Computed properties of La2NiAu2 (C2/m)

The starting structure is a calculated one from the Alexandria database (agm005961671).

r2SCAN: meta-GGA DFT (our DFT code), gave the structure
HSE06: hybrid DFT (our DFT code), at the r2SCAN geometry
PBEsol: plane-wave DFT (our DFT code), relaxed for itself
PET-OMat-S: machine-learned potential, relaxed for itself

Computing times, on virtual CPUs of a shared AMD EPYC server
Method | k-points | One run
r2SCAN (our DFT code) | 9×9×3 | 2 min on 1 CPU
r2SCAN (VASP) | 9×9×3 | not given
PBEsol (our DFT code) | 9×9×3 | 78 s on 1 CPU
r2SCAN+rVV10 (our DFT code) | 9×9×3 | 63 s on 2 CPUs
HSE06 (our DFT code) | 9×9×3 | 67 s on 12 CPUs
PET-OMat-S | n/a | under 1 s on 1 CPU
One run is the wall time to compute the 10-atom cell from scratch, at fixed geometry with those k-points, plus any analysis of its bands, orbitals and charges, which differs between methods.

The properties listed below are for a state with no moment on Ni. HSE06 tends to make a metal's bands too wide and its moments too large, so a GGA is often nearer to measurement. The density of states is a broadened average over interpolated bands, and can be 20% or more from the value at the Fermi level itself.

The crystal is monoclinic (C2/m). Its primitive cell in POSCAR format:
La2NiAu2
1.0
5.6395 -2.0142 -0.0246
5.6395 2.0142 -0.0246
-5.1683 0 10.6759
Ni La Au
2 4 4
Direct
0.2862 0.2862 0.697
0.7138 0.7138 0.303
0.0542 0.0542 0.3568
0.9458 0.9458 0.6432
0.1923 0.1923 0.1154
0.8077 0.8077 0.8846
0.3636 0.3636 0.4146
0.6364 0.6364 0.5854
0.472 0.472 0.1174
0.528 0.528 0.8826

Property | Method and value
Formation energy (eV/atom) | r2SCAN gives −0.716, PBEsol gives −0.643, PET-OMat-S gives −0.697
Volume per atom (Å³) | r2SCAN gives 24.20, PBEsol gives 23.26, PET-OMat-S gives 24.50
Bulk modulus (GPa) | PBEsol gives 79, PET-OMat-S gives 67
Density of states at E_F (states/eV per atom) | r2SCAN gives 0.57, HSE06 gives 0.45, PBEsol gives 0.57
Shear modulus (GPa) | PBEsol gives 22, PET-OMat-S gives 19
Debye temperature from elasticity (K) | PBEsol gives 170, PET-OMat-S gives 159
Highest phonon at Γ (cm⁻¹) | PBEsol gives 179, PET-OMat-S gives 164

It has no band gap in r2SCAN. It has none in HSE06 either.

At 0 K, PBEsol finds no imaginary vibration at the zone centre.